Relaxed structures: BiSbTe3

Sheets with different numbers of (0001) layers were taken from layered BiSbTe3, stacked as in the bulk. Each sheet stands free in vacuum, and its atoms and in-plane lattice relaxed.

A sheet of BiSbTe3 (R3m), 3 layers, relaxed in r2SCAN+D3(BJ) (VASP):
15
Lattice="4.3283 0 0 -2.1642 3.7484 0 0 0 40.4607" pbc="T T F"
Te 0 2.499 6.089
Sb 2.164 1.249 7.752
Te 0 0 9.712
Bi 0 2.499 11.782
Te 2.164 1.249 13.538
Te 0 0 16.505
Sb 0 2.499 18.175
Te 2.164 1.249 20.127
Bi 0 0 22.2
Te 0 2.499 23.953
Te 2.164 1.249 26.918
Sb 0 0 28.592
Te 0 2.499 30.542
Bi 2.164 1.249 32.622
Te 0 0 34.366
